Relaxed structures: FeC2N2S2

In FeC2N2S2, every Fe atom was replaced by Co, Cu or Zn. Each began in the structure of FeC2N2S2, and the atoms and the lattice relaxed within its symmetry.

FeC2N2S2 (P-1), spin-polarized, relaxed in BEEF-vdW (VASP):
{"group": "P-1", "cell": {"a": 5.683, "b": 7.115, "c": 7.478, "alpha": 117.18, "beta": 95.43, "gamma": 108.95}, "sites": [["C", "2i", 0.4931, 0.0296, 0.2336], ["C", "2i", 0.4932, 0.5296, 0.7334], ["Fe", "1a", 0, 0, 0], ["Fe", "1g", 0, 0.5, 0.5], ["N", "2i", 0.287, 0.9928, 0.144], ["N", "2i", 0.2871, 0.4929, 0.644], ["S", "2i", 0.2093, 0.4034, 0.1425], ["S", "2i", 0.2096, 0.9033, 0.642]]}

CoC2N2S2 (P-1), spin-polarized, relaxed in r2SCAN+rVV10 (our DFT code):
{"group": "P-1", "cell": {"a": 5.477, "b": 6.836, "c": 7.085, "alpha": 117.54, "beta": 90.05, "gamma": 112.49}, "sites": [["C", "2i", 0.4736, 0.016, 0.2263], ["C", "2i", 0.4737, 0.5161, 0.7263], ["Co", "1a", 0, 0, 0], ["Co", "1g", 0, 0.5, 0.5], ["N", "2i", 0.2684, 0.986, 0.1438], ["N", "2i", 0.2685, 0.4861, 0.6439], ["S", "2i", 0.226, 0.4251, 0.1605], ["S", "2i", 0.2262, 0.9253, 0.6604]]}

CuC2N2S2 (P-1), spin-polarized, relaxed in rVV10 (our DFT code) (doubtful):
{"group": "P-1", "cell": {"a": 3.905, "b": 5.559, "c": 5.974, "alpha": 81.48, "beta": 84.82, "gamma": 70.09}, "sites": [["C", "2i", 0.227, 0.508, 0.7829], ["Cu", "1a", 0, 0, 0], ["N", "2i", 0.1717, 0.7153, 0.8338], ["S", "2i", 0.3162, 0.22, 0.7078]]}

CuC2N2S2 (P-1), spin-polarized, relaxed in r2SCAN+rVV10 (our DFT code):
{"group": "P-1", "cell": {"a": 3.829, "b": 5.469, "c": 6.006, "alpha": 79.45, "beta": 85.28, "gamma": 71.06}, "sites": [["C", "2i", 0.2268, 0.513, 0.7868], ["Cu", "1a", 0, 0, 0], ["N", "2i", 0.1621, 0.7195, 0.838], ["S", "2i", 0.3232, 0.2249, 0.7144]]}

ZnC2N2S2 (started in C2/m), unstable to distortion according to a learned potential, relaxed in BEEF-vdW (VASP):
{"group": "P-1", "cell": {"a": 4.016, "b": 5.645, "c": 6.334, "alpha": 98.4, "beta": 90.02, "gamma": 110.83}, "sites": [["C", "2i", 0.2478, 0.4957, 0.7914], ["N", "2i", 0.1445, 0.2891, 0.8395], ["S", "2i", 0.3908, 0.7819, 0.725], ["Zn", "1a", 0, 0, 0]]}
